Computed properties of Sc4Zr2Bi2ON (I4/mmm)

Sc4Zr2Bi2ON was modelled from Sc2ZrInO (P4/mmm) by replacing 50% of the O by N in an ordered pattern, then replacing In by Bi.

How was it computed?
Structure relaxed by PBEsol in our DFT code. Relaxed separately: the hybrid HSE06 (our DFT code) and the machine-learned potential PET-OMat-S.

Computing times, on virtual CPUs of a shared AMD EPYC server
Method | k-points | One run
PBEsol (our DFT code) | 7×7×7 | 43 s on 1 CPU
r2SCAN (our DFT code) | 7×7×7 | 41 s on 1 CPU
rMS-RPBEl (VASP) | 7×7×7 | not given
HSE06 (our DFT code) | 7×7×7 | 82 s on 8 CPUs
PET-OMat-S | n/a | under 1 s on 1 CPU
One run is the wall time to compute the 10-atom cell from scratch, at fixed geometry with those k-points, plus any analysis of its bands, orbitals and charges, which differs between methods.

A machine-learned potential finds that this structure, once disturbed, distorts and gains at least 41 meV per atom. HSE06 tends to make a metal's bands too wide and its moments too large, so a GGA is often nearer to measurement. The density of states is a broadened average over interpolated bands, and can be 20% or more from the value at the Fermi level itself.

Where are the atoms?
The crystal is tetragonal (I4/mmm). Its primitive cell in fractional coordinates:
a, b, c = 6.161, 6.161, 6.402 Å; α, β, γ = 118.76°, 118.76°, 90°
N 0.25 0.25 0.5
O 0.75 0.75 0.5
Sc 0.4991 0.0009 0.5
Sc 0.0009 0.4991 0.5
Sc 0.0009 0.0009 0.5
Sc 0.4991 0.4991 0.5
Zr 0.0038 0.0038 0.0076
Zr 0.4962 0.4962 0.9924
Bi 0 0.5 0
Bi 0.5 0 0

What does the calculation predict?
Property | PBEsol | HSE06 | PET-OMat-S
Formation energy (eV/atom) | −1.175 | −1.114 | n/a
Volume per atom (Å³) | 17.81 | 18.26 | 18.60
Bulk modulus (GPa) | n/a | n/a | 90
Density of states at E_F (states/eV per atom) | 0.87 | 0.41 | n/a
Shear modulus (GPa) | n/a | n/a | 27
Highest phonon at Γ (cm⁻¹) | 472 | 478 | 455

It has no band gap in PBEsol, and the states at the Fermi level are mainly Sc d and Zr d. It has none in HSE06 either.

What is known of its stability?
At 0 K, PBEsol finds it unstable, with imaginary vibration at the zone centre (down to 34i cm⁻¹).